Relaxed structures: SrTe

In SrTe at 1.5 GPa, every Sr atom was replaced by Ca or Ba. Each began in the structure of SrTe, and the atoms and the lattice relaxed at 1.5 GPa within its symmetry.

SrTe (P63/mmc), at 1.5 GPa, relaxed in r2SCAN (our DFT code):
{"group": "P6_3/mmc", "cell": {"a": 4.595, "c": 8.019}, "sites": [["Sr", "2a", 0, 0, 0], ["Te", "2c", "1/3", "2/3", 0.25]]}

CaTe (P63/mmc), at 1.5 GPa, relaxed in r2SCAN (our DFT code):
{"group": "P6_3/mmc", "cell": {"a": 4.399, "c": 7.56}, "sites": [["Ca", "2a", 0, 0, 0], ["Te", "2c", "1/3", "2/3", 0.25]]}

CaTe (P63/mmc), at 1.5 GPa, relaxed in PBEsol (our DFT code):
{"group": "P6_3/mmc", "cell": {"a": 4.337, "c": 7.48}, "sites": [["Ca", "2a", 0, 0, 0], ["Te", "2c", "1/3", "2/3", 0.25]]}

CaTe (P63/mmc), at 1.5 GPa, relaxed in LDA (GPAW):
{"group": "P6_3/mmc", "cell": {"a": 4.289, "c": 7.392}, "sites": [["Ca", "2a", 0, 0, 0], ["Te", "2c", "1/3", "2/3", 0.25]]}

BaTe (P63/mmc), at 1.5 GPa, relaxed in r2SCAN (our DFT code):
{"group": "P6_3/mmc", "cell": {"a": 4.814, "c": 8.481}, "sites": [["Ba", "2a", 0, 0, 0], ["Te", "2c", "1/3", "2/3", 0.25]]}

BaTe (P63/mmc), at 1.5 GPa, relaxed in PBEsol (our DFT code):
{"group": "P6_3/mmc", "cell": {"a": 4.73, "c": 8.368}, "sites": [["Ba", "2a", 0, 0, 0], ["Te", "2c", "1/3", "2/3", 0.25]]}

BaTe (P63/mmc), at 1.5 GPa, relaxed in LDA (GPAW):
{"group": "P6_3/mmc", "cell": {"a": 4.695, "c": 8.305}, "sites": [["Ba", "2a", 0, 0, 0], ["Te", "2c", "1/3", "2/3", 0.25]]}

BaTe (P63/mmc), at 1.5 GPa, relaxed in r2SCAN+D4 (our DFT code):
{"group": "P6_3/mmc", "cell": {"a": 4.797, "c": 8.458}, "sites": [["Ba", "2a", 0, 0, 0], ["Te", "2c", "1/3", "2/3", 0.25]]}
